Relaxed structures: Hg2InAlI4

Biaxial strain was applied to Hg2InAlI4 in the (001) plane. Positive strain is tensile. Indices refer to the conventional cell of the ordered crystal (P1). The atoms and the rest of the lattice relaxed, so that the only stress is the imposed one.

Hg2InAlI4 (P1), relaxed in HSE06 (our DFT code):
8
Lattice="1.3894 -6.9222 0.0101 7.1369 -0.0228 0.0062 0.7218 -3.4792 7.1757" pbc="T T T"
Hg 0.13 -0.53 0.644
Hg 0.801 -3.95 1.592
I 3.749 -1.321 2.618
I 8.583 -7.173 4.712
Al 6.016 -7.098 4.715
I 5.34 -4.645 4.722
In 1.768 -3.478 4.708
I 5.139 -8.247 6.8

Hg2InAlI4 (P1), relaxed in LDA (CP2K):
8
Lattice="1.2939 -6.5399 0.0168 6.7089 -0.0089 0.0656 0.7289 -3.2823 6.3136" pbc="T T T"
Hg 6.834 -0.68 0.746
Hg 7.396 -3.674 1.338
I 3.574 -1.237 2.076
I 1.543 -6.755 4.111
In 1.643 -3.347 4.147
Al 5.682 -6.664 4.202
I 5.005 -4.226 4.224
I 4.844 -7.793 6.295

Hg2InAlI4 (P1), +0.75% biaxial strain in the (001) plane, relaxed in PBEsol (our DFT code):
8
Lattice="1.3269 -6.644 -0.0001 6.8853 -0.0081 0.0058 0.6888 -3.3291 6.4906" pbc="T T T"
Hg 6.97 -0.544 0.693
Hg 7.614 -3.789 1.336
I 3.614 -1.269 2.159
I 1.495 -6.882 4.247
Al 5.798 -6.784 4.26
I 5.124 -4.33 4.266
In 1.672 -3.381 4.257
I 4.94 -7.917 6.359

Hg2InAlI4 (P1), +0.75% biaxial strain in the (001) plane, relaxed in r2SCAN (our DFT code):
8
Lattice="1.3468 -6.8553 0.0025 7.0835 0.0107 0.0123 0.7055 -3.4363 6.7403" pbc="T T T"
Hg 0.116 -0.556 0.653
Hg 7.842 -3.876 1.455
I 3.734 -1.277 2.323
I 1.442 -7.094 4.411
Al 5.942 -6.997 4.43
I 5.265 -4.538 4.438
In 1.726 -3.462 4.421
I 5.078 -8.139 6.529

Hg2InAlI4 (P1), +0.75% biaxial strain in the (001) plane, relaxed in HSE06 (our DFT code):
8
Lattice="1.3746 -6.9749 0.0013 7.195 0.004 0.0032 0.7111 -3.497 7.1076" pbc="T T T"
Hg 0.121 -0.518 0.636
Hg 0.789 -3.968 1.573
I 3.774 -1.317 2.581
I 8.601 -7.205 4.66
Al 6.034 -7.135 4.663
I 5.358 -4.681 4.672
In 1.804 -3.467 4.659
I 5.15 -8.301 6.74

Hg2InAlI4 (P1), +0.75% biaxial strain in the (001) plane, relaxed in LDA (CP2K):
8
Lattice="1.301 -6.5886 0.0212 6.7546 -0.0073 0.0716 0.7375 -3.3097 6.2929" pbc="T T T"
Hg 6.877 -0.682 0.748
Hg 7.434 -3.652 1.344
I 3.606 -1.257 2.073
I 1.543 -6.81 4.1
In 1.668 -3.37 4.135
Al 5.725 -6.721 4.197
I 5.048 -4.281 4.215
I 4.881 -7.863 6.28

Hg2InAlI4 (P1), +1.5% biaxial strain in the (001) plane, relaxed in PBEsol (our DFT code):
8
Lattice="1.3368 -6.6935 0.024 6.9366 -0.0081 0.0544 0.7394 -3.3683 6.4792" pbc="T T T"
Hg 7.053 -0.639 0.724
Hg 7.641 -3.708 1.402
I 3.681 -1.287 2.18
I 1.52 -6.947 4.237
Al 5.873 -6.846 4.304
I 5.202 -4.388 4.32
In 1.731 -3.408 4.259
I 4.997 -7.993 6.39

Hg2InAlI4 (P1), +1.5% biaxial strain in the (001) plane, relaxed in r2SCAN (our DFT code):
8
Lattice="1.3568 -6.9064 0.026 7.1363 0.0107 0.0612 0.756 -3.4754 6.7248" pbc="T T T"
Hg 0.146 -0.624 0.637
Hg 7.86 -3.783 1.519
I 3.805 -1.303 2.339
I 1.467 -7.167 4.403
In 1.795 -3.483 4.418
Al 6.019 -7.068 4.47
I 5.339 -4.609 4.49
I 5.138 -8.226 6.556

Hg2InAlI4 (P1), +1.5% biaxial strain in the (001) plane, relaxed in HSE06 (our DFT code):
8
Lattice="1.3847 -7.0268 0.024 7.2484 0.004 0.033 0.741 -3.5388 7.1035" pbc="T T T"
Hg 0.141 -0.551 0.634
Hg 8.021 -3.922 1.618
I 3.824 -1.35 2.594
I 8.661 -7.28 4.694
Al 6.094 -7.209 4.695
I 5.411 -4.758 4.707
In 1.869 -3.474 4.666
I 5.199 -8.384 6.764

Hg2InAlI4 (P1), +1.5% biaxial strain in the (001) plane, relaxed in LDA (CP2K):
8
Lattice="1.3107 -6.6376 0.024 6.8048 -0.0071 0.0859 0.7564 -3.335 6.2733" pbc="T T T"
Hg 6.937 -0.718 0.753
Hg 7.487 -3.667 1.361
I 3.64 -1.26 2.074
I 1.546 -6.859 4.082
In 1.706 -3.391 4.125
Al 5.774 -6.764 4.196
I 5.102 -4.32 4.217
I 4.919 -7.919 6.271

Hg2InAlI4 (P1), +2.25% biaxial strain in the (001) plane, relaxed in PBEsol (our DFT code):
8
Lattice="1.3467 -6.7429 0.0353 6.9878 -0.0082 0.0729 0.7705 -3.403 6.4693" pbc="T T T"
Hg 7.111 -0.659 0.732
Hg 7.687 -3.689 1.432
I 3.731 -1.308 2.186
I 1.532 -7.007 4.234
Al 5.934 -6.908 4.319
I 5.263 -4.45 4.339
In 1.778 -3.429 4.254
I 5.048 -8.069 6.394

Hg2InAlI4 (P1), +2.25% biaxial strain in the (001) plane, relaxed in r2SCAN (our DFT code):
8
Lattice="1.3668 -6.9574 0.0308 7.1889 0.0109 0.07 0.7782 -3.5064 6.7012" pbc="T T T"
Hg 0.147 -0.628 0.625
Hg 7.895 -3.749 1.533
I 3.848 -1.326 2.333
In 1.85 -3.498 4.401
I 8.662 -7.225 4.462
Al 6.077 -7.135 4.465
I 5.397 -4.676 4.487
I 5.185 -8.305 6.542

Hg2InAlI4 (P1), +2.25% biaxial strain in the (001) plane, relaxed in HSE06 (our DFT code):
8
Lattice="1.3949 -7.0788 0.0378 7.3018 0.004 0.0497 0.7702 -3.5773 7.0909" pbc="T T T"
Hg 0.151 -0.557 0.625
Hg 8.056 -3.864 1.644
I 3.874 -1.383 2.596
I 8.725 -7.367 4.711
Al 6.158 -7.288 4.708
I 5.479 -4.837 4.722
In 1.915 -3.484 4.659
I 5.25 -8.472 6.769

Hg2InAlI4 (P1), +2.25% biaxial strain in the (001) plane, relaxed in LDA (CP2K):
8
Lattice="1.3203 -6.6866 0.0247 6.8547 -0.007 0.0861 0.7706 -3.3631 6.2509" pbc="T T T"
Hg 6.984 -0.732 0.746
Hg 7.536 -3.665 1.366
I 3.672 -1.275 2.066
I 1.547 -6.913 4.067
In 1.744 -3.412 4.111
Al 5.823 -6.817 4.181
I 5.153 -4.371 4.202
I 4.961 -7.983 6.249

Hg2InAlI4 (P1), +2.25% biaxial strain in the (001) plane, other dimensions held, relaxed in PBEsol (our DFT code):
8
Lattice="1.3467 -6.7429 -0.0002 6.9878 -0.0082 0.003 0.6962 -3.3792 6.5102" pbc="T T T"
Hg 7.087 -0.603 0.666
Hg 7.657 -3.66 1.365
I 3.689 -1.32 2.179
I 1.492 -6.997 4.253
Al 5.895 -6.91 4.271
I 5.218 -4.453 4.28
In 1.714 -3.413 4.276
I 5.018 -8.062 6.356

Hg2InAlI4 (P1), +2.25% biaxial strain in the (001) plane, other dimensions held, relaxed in r2SCAN (our DFT code):
8
Lattice="1.3668 -6.9574 -0.0043 7.189 0.0108 -0.0061 0.6984 -3.4843 6.7584" pbc="T T T"
Hg 0.136 -0.616 0.631
Hg 7.911 -3.796 1.463
I 3.786 -1.315 2.334
I 8.607 -7.204 4.413
Al 6.022 -7.115 4.423
I 5.347 -4.653 4.431
In 1.776 -3.48 4.439
I 5.138 -8.271 6.513

Hg2InAlI4 (P1), +2.25% biaxial strain in the (001) plane, other dimensions held, relaxed in HSE06 (our DFT code):
8
Lattice="1.395 -7.0788 -0.0049 7.3021 0.004 -0.0091 0.7098 -3.5452 7.1426" pbc="T T T"
Hg 0.166 -0.578 0.611
Hg 0.806 -3.976 1.604
I 3.803 -1.337 2.611
I 8.665 -7.325 4.674
Al 6.1 -7.239 4.675
I 5.429 -4.783 4.676
In 1.894 -3.469 4.678
I 5.19 -8.413 6.742

Hg2InAlI4 (P1), +2.25% biaxial strain in the (001) plane, other dimensions held, relaxed in LDA (CP2K):
8
Lattice="1.3203 -6.6867 0.0209 6.8551 -0.0074 0.0677 0.743 -3.3592 6.315" pbc="T T T"
Hg 6.981 -0.702 0.737
Hg 7.531 -3.644 1.361
I 3.662 -1.287 2.091
I 1.532 -6.913 4.114
Al 5.808 -6.828 4.205
I 5.136 -4.382 4.223
In 1.706 -3.411 4.157
I 4.95 -7.987 6.279
